Relaxed structures: Sn3Ge6Si5

In Sn3Ge6Si5, every Ge atom was replaced by C or Pb. Each began in the structure of Sn3Ge6Si5, and the atoms and the lattice relaxed within its symmetry.

Sn3Ge6Si5 (R3m), relaxed in PBEsol (VASP):
{"group": "R3m", "cell": {"a": 4.079, "c": 70.115}, "sites": [["Ge", "3a", 0, 0, 0.0007], ["Ge", "3a", 0, 0, 0.0358], ["Ge", "3a", 0, 0, 0.1438], ["Ge", "3a", 0, 0, 0.425], ["Ge", "3a", 0, 0, 0.5727], ["Ge", "3a", 0, 0, 0.7137], ["Si", "3a", 0, 0, 0.1779], ["Si", "3a", 0, 0, 0.2902], ["Si", "3a", 0, 0, 0.3236], ["Si", "3a", 0, 0, 0.7479], ["Si", "3a", 0, 0, 0.8544], ["Sn", "3a", 0, 0, 0.4627], ["Sn", "3a", 0, 0, 0.61], ["Sn", "3a", 0, 0, 0.8914]]}

Sn3C6Si5 (R3m), unstable to distortion according to a learned potential, relaxed in PBEsol (VASP):
{"group": "R3m", "cell": {"a": 3.228, "c": 67.501}, "sites": [["C", "3a", 0, 0, 0.0212], ["C", "3a", 0, 0, 0.0436], ["C", "3a", 0, 0, 0.134], ["C", "3a", 0, 0, 0.4213], ["C", "3a", 0, 0, 0.5656], ["C", "3a", 0, 0, 0.7184], ["Si", "3a", 0, 0, 0.161], ["Si", "3a", 0, 0, 0.3092], ["Si", "3a", 0, 0, 0.3447], ["Si", "3a", 0, 0, 0.746], ["Si", "3a", 0, 0, 0.8467], ["Sn", "3a", 0, 0, 0.4536], ["Sn", "3a", 0, 0, 0.5988], ["Sn", "3a", 0, 0, 0.8861]]}

Sn3Pb6Si5 (R3m), unstable to distortion according to a learned potential, relaxed in PBEsol (VASP):
{"group": "R3m", "cell": {"a": 4.401, "c": 78.469}, "sites": [["Pb", "3a", 0, 0, 0.0061], ["Pb", "3a", 0, 0, 0.2829], ["Pb", "3a", 0, 0, 0.4278], ["Pb", "3a", 0, 0, 0.5711], ["Pb", "3a", 0, 0, 0.8511], ["Pb", "3a", 0, 0, 0.968], ["Si", "3a", 0, 0, 0.1437], ["Si", "3a", 0, 0, 0.2491], ["Si", "3a", 0, 0, 0.6841], ["Si", "3a", 0, 0, 0.7139], ["Si", "3a", 0, 0, 0.8169], ["Sn", "3a", 0, 0, 0.1106], ["Sn", "3a", 0, 0, 0.3908], ["Sn", "3a", 0, 0, 0.534]]}
